Relaxed structures: YCo2BGe

Films of YCo2BGe with (100) faces were cut to different thicknesses. Each has the bulk's composition, and bare surfaces. Indices refer to the conventional cell of the ordered crystal (I4mm). The in-plane lattice was held at the bulk's, and all atoms relaxed.

YCo2BGe (I4mm), relaxed in PBEsol:
{"group": "I4mm", "cell": {"a": 3.701, "c": 9.547}, "sites": [["B", "2a", 0, 0, 0.3674], ["Co", "4b", 0, 0.5, 0.2754], ["Ge", "2a", 0, 0, 0.6316], ["Y", "2a", 0, 0, 0.0002]]}

YCo2BGe (I4mm), relaxed in r2SCAN+rVV10:
{"group": "I4mm", "cell": {"a": 3.711, "c": 9.662}, "sites": [["B", "2a", 0, 0, 0.3644], ["Co", "4b", 0, 0.5, 0.2755], ["Ge", "2a", 0, 0, 0.6349], ["Y", "2a", 0, 0, 0.9998]]}

The (100) surface of YCo2BGe (I4mm), 3.7 Å film, relaxed in r2SCAN:
10
Lattice="9.7507 0 0 0 3.716 0 0 0 14.8505" pbc="T T F"
Ge 0.985 1.858 6.124
Co 2.367 0 6.356
Y 5.273 1.858 6.583
Co 7.69 0 7.069
B 8.55 1.858 7.103
B 3.675 0 7.747
Co 2.815 1.858 7.781
Y 0.397 0 8.268
Co 7.242 1.858 8.494
Ge 5.86 0 8.726

The (100) surface of YCo2BGe (I4mm), 3.7 Å film, relaxed in PBEsol:
10
Lattice="9.5466 0 0 0 3.701 0 0 0 14.8505" pbc="T T F"
Ge 0.916 1.851 6.112
Co 2.323 0 6.366
Y 5.172 1.851 6.573
Co 7.527 0 7.08
B 8.405 1.851 7.082
B 3.632 0 7.769
Co 2.754 1.851 7.77
Y 0.399 0 8.278
Co 7.096 1.851 8.484
Ge 5.69 0 8.738

The (100) surface of YCo2BGe (I4mm), 3.7 Å film, relaxed in r2SCAN+rVV10:
10
Lattice="9.6618 0 0 0 3.7111 0 0 0 14.8505" pbc="T T F"
Ge 0.945 1.856 6.124
Co 2.34 0 6.344
Y 5.255 1.856 6.561
Co 7.616 0 7.086
B 8.482 1.856 7.115
B 3.651 0 7.736
Co 2.785 1.856 7.764
Y 0.424 0 8.29
Co 7.171 1.856 8.507
Ge 5.776 0 8.726

The (100) surface of YCo2BGe (I4mm), 5.6 Å film, relaxed in r2SCAN:
15
Lattice="9.7507 0 0 0 3.716 0 0 0 16.701" pbc="T T F"
Ge 1.286 1.858 6.242
Y 4.66 1.858 6.528
Co 7.746 0 6.643
Co 2.571 0 6.656
B 8.595 1.858 6.73
Y 0.131 0 8.35
B 3.5 0 8.35
Ge 6.161 0 8.35
Co 2.636 1.858 8.35
Co 7.573 1.858 8.35
Co 2.571 0 10.045
B 8.595 1.858 9.971
Co 7.746 0 10.058
Y 4.66 1.858 10.173
Ge 1.286 1.858 10.459

The (100) surface of YCo2BGe (I4mm), 5.6 Å film, relaxed in PBEsol:
15
Lattice="9.5466 0 0 0 3.701 0 0 0 16.701" pbc="T T F"
Ge 1.217 1.851 6.266
Y 4.591 1.851 6.505
Co 7.561 0 6.643
Co 2.531 0 6.678
B 8.422 1.851 6.734
Y 0.116 0 8.35
B 3.536 0 8.35
Ge 5.976 0 8.35
Co 2.605 1.851 8.35
Co 7.38 1.851 8.35
Co 2.531 0 10.023
B 8.422 1.851 9.967
Co 7.561 0 10.058
Y 4.591 1.851 10.196
Ge 1.217 1.851 10.435

The (100) surface of YCo2BGe (I4mm), 5.6 Å film, relaxed in r2SCAN+rVV10:
15
Lattice="9.6618 0 0 0 3.7111 0 0 0 16.701" pbc="T T F"
Ge 1.275 1.856 6.253
Y 4.637 1.856 6.502
Co 7.648 0 6.643
Co 2.56 0 6.668
B 8.502 1.856 6.728
Y 0.124 0 8.35
B 3.529 0 8.35
Ge 6.073 0 8.35
Co 2.629 1.856 8.35
Co 7.482 1.856 8.35
Co 2.56 0 10.033
B 8.502 1.856 9.973
Co 7.648 0 10.058
Y 4.637 1.856 10.199
Ge 1.275 1.856 10.447

The (100) surface of YCo2BGe (I4mm), 7.4 Å film, relaxed in r2SCAN:
20
Lattice="9.7507 0 0 0 3.716 0 0 0 18.5514" pbc="T T F"
Ge 1.254 1.858 6.356
Co 8.086 0 6.505
Y 4.336 1.858 6.503
B 8.863 1.858 6.735
Co 2.468 0 6.847
Ge 6.246 0 7.892
Co 7.585 1.858 8.167
Y 0.125 0 8.512
B 3.319 0 8.543
Co 2.57 1.858 8.562
Co 7.445 0 9.99
Y 5.001 1.858 10.039
B 8.195 1.858 10.009
Co 2.71 0 10.384
Ge 1.371 1.858 10.66
Co 7.343 1.858 11.704
B 3.988 0 11.816
Y 9.212 0 12.049
Co 3.211 1.858 12.047
Ge 6.13 0 12.196

The (100) surface of YCo2BGe (I4mm), 7.4 Å film, relaxed in PBEsol:
20
Lattice="9.5466 0 0 0 3.701 0 0 0 18.5514" pbc="T T F"
Ge 1.22 1.851 6.343
Y 4.37 1.851 6.488
Co 7.74 0 6.553
B 8.564 1.851 6.735
Co 2.478 0 6.806
Ge 6.028 0 8.091
Co 7.396 1.851 8.267
Y 0.101 0 8.42
B 3.435 0 8.48
Co 2.583 1.851 8.485
Co 7.357 0 10.066
Y 4.874 1.851 10.131
B 8.208 1.851 10.072
Co 2.622 0 10.285
Ge 1.255 1.851 10.46
Co 7.251 1.851 11.745
B 3.79 0 11.816
Co 2.967 1.851 11.998
Y 9.144 0 12.063
Ge 5.993 0 12.208

The (100) surface of YCo2BGe (I4mm), 7.4 Å film, relaxed in r2SCAN+rVV10:
20
Lattice="9.6618 0 0 0 3.7111 0 0 0 18.5514" pbc="T T F"
Ge 1.242 1.856 6.344
Co 7.949 0 6.513
Y 4.341 1.856 6.49
B 8.747 1.856 6.729
Co 2.463 0 6.83
Ge 6.167 0 7.962
Co 7.51 1.856 8.198
Y 0.12 0 8.485
B 3.34 0 8.519
Co 2.567 1.856 8.533
Co 7.398 0 10.019
B 8.171 1.856 10.033
Y 4.95 1.856 10.067
Co 2.679 0 10.353
Ge 1.336 1.856 10.589
Co 7.294 1.856 11.722
B 3.916 0 11.823
Co 3.118 1.856 12.039
Y 9.172 0 12.061
Ge 6.072 0 12.208
